Relaxed structures: K2Se

In K2Se, a fraction x of the Se atoms was replaced by S. Every composition used one cell of 12 atoms with 4 of these sites, and the atoms and the lattice relaxed.

K8Se3S (Pm-3m), relaxed in r2SCAN (VASP):
{"group": "Pm-3m", "cell": {"a": 7.614}, "sites": [["K", "8g", 0.2465, 0.2465, 0.2465], ["S", "1a", 0, 0, 0], ["Se", "3c", 0, 0.5, 0.5]]}

K4SeS (P4/mmm), relaxed in PBE (VASP):
{"group": "P4/mmm", "cell": {"a": 5.378, "c": 7.618}, "sites": [["K", "4i", 0, 0.5, 0.2433], ["S", "1a", 0, 0, 0], ["Se", "1d", 0.5, 0.5, 0.5]]}

K8SeS3 (Pm-3m), relaxed in r2SCAN (VASP):
{"group": "Pm-3m", "cell": {"a": 7.477}, "sites": [["K", "8g", 0.2466, 0.2466, 0.2466], ["S", "3d", 0, 0, 0.5], ["Se", "1b", 0.5, 0.5, 0.5]]}
